Relaxed structures: SrCaZrMnO6

In SrCaZrMnO6, every Mn atom was replaced by V, Cr, Mo or Pt. Each began in the structure of SrCaZrMnO6, and the atoms and the lattice relaxed within its symmetry.

SrCaZrMoO6 (Pmmm), held on the lattice of SrCaZrMnO6, relaxed in PBEsol (VASP):
{"group": "Pmmm", "cell": {"a": 4.007, "b": 5.508, "c": 5.521}, "sites": [["Ca", "1e", 0, 0.5, 0], ["Mo", "1h", 0.5, 0.5, 0.5], ["O", "1a", 0, 0, 0], ["O", "1g", 0, 0.5, 0.5], ["O", "4v", 0.5, 0.2573, 0.2533], ["Sr", "1c", 0, 0, 0.5], ["Zr", "1b", 0.5, 0, 0]]}
